Relaxed structures: TaW2CN2

In TaW2CN2, every W atom was replaced by Cr, Nb or Mo. Each began in the structure of TaW2CN2, and the atoms and the lattice relaxed within its symmetry.

TaCr2CN2 (P3m1), relaxed in PBEsol (VASP):
{"group": "P3m1", "cell": {"a": 2.781, "c": 8.032}, "sites": [["C", "1a", 0, 0, 0.6899], ["Cr", "1b", "1/3", "2/3", 0.1573], ["Cr", "1b", "1/3", "2/3", 0.8431], ["N", "1a", 0, 0, 0.3109], ["N", "1a", 0, 0, 0.9999], ["Ta", "1b", "1/3", "2/3", 0.4989]]}

TaMo2CN2 (P3m1), relaxed in r2SCAN (VASP):
{"group": "P3m1", "cell": {"a": 2.919, "c": 8.523}, "sites": [["C", "1a", 0, 0, 0.6749], ["Mo", "1b", "1/3", "2/3", 0.1641], ["Mo", "1b", "1/3", "2/3", 0.8341], ["N", "1a", 0, 0, 0.0015], ["N", "1a", 0, 0, 0.3251], ["Ta", "1b", "1/3", "2/3", 0.5003]]}

TaNb2CN2 (P3m1), held on the lattice of TaW2CN2, relaxed in r2SCAN (VASP):
{"group": "P3m1", "cell": {"a": 2.918, "c": 8.586}, "sites": [["C", "1a", 0, 0, 0.6662], ["N", "1a", 0, 0, 0.003], ["N", "1a", 0, 0, 0.3312], ["Nb", "1b", "1/3", "2/3", 0.1661], ["Nb", "1b", "1/3", "2/3", 0.8318], ["Ta", "1b", "1/3", "2/3", 0.5017]]}

TaNb2CN2 (P3m1), held on the lattice of TaW2CN2, relaxed in PBEsol (VASP):
{"group": "P3m1", "cell": {"a": 2.902, "c": 8.549}, "sites": [["C", "1a", 0, 0, 0.6666], ["N", "1a", 0, 0, 0.0031], ["N", "1a", 0, 0, 0.3307], ["Nb", "1b", "1/3", "2/3", 0.1661], ["Nb", "1b", "1/3", "2/3", 0.8324], ["Ta", "1b", "1/3", "2/3", 0.5011]]}
